CrTeO6 (P4mm)

This crystal was modelled from WMoO6 (P4mm; itself made from WO3 by substitution) by replacing W by Cr, then replacing Mo by Te.

How was it computed?
We optimised the atoms and lattice with plane-wave PBEsol in VASP, keeping the symmetry. For comparison we relaxed it with the machine-learned potential PET-OMat-S.

Computing times, on virtual CPUs of a shared server
Method | k-points | One run
PBEsol (VASP) | 8×8×10 | 2.5 min on 2 CPUs
PET-OMat-S | n/a | under 1 s on 1 CPU
One run is the wall time to compute the 8-atom cell from scratch, at fixed geometry with those k-points, plus any analysis of its bands, orbitals and charges, which differs between methods.

A machine-learned potential finds that this structure, once disturbed, distorts and gains at least 89 meV per atom. The properties listed below are for a state with no moment on Cr.

Where are the atoms?
The crystal is tetragonal (P4mm). Its primitive cell in fractional coordinates:
a, b, c = 5.167, 5.167, 3.86 Å; α, β, γ = 90°, 90°, 90°
O 0.5 0.5 0.498
O 0 0 0.4842
O 0.2401 0.7599 0.9849
O 0.2401 0.2401 0.9849
O 0.7599 0.2401 0.9849
O 0.7599 0.7599 0.9849
Te 0.5 0.5 0.9996
Cr 0 0 0.0786

What does the calculation predict?
Property | Method and value
Formation energy (eV/atom) | PBEsol gives −1.093
Volume per atom (Å³) | PBEsol gives 12.88, PET-OMat-S gives 13.36
Bulk modulus (GPa) | PET-OMat-S gives 122

It has no band gap in PBEsol, and the states at the Fermi level are mainly O p and Cr d.

What is known of its stability?
At 0 K, PET-OMat-S finds it unstable, with imaginary vibration at the zone centre (down to 119i cm⁻¹).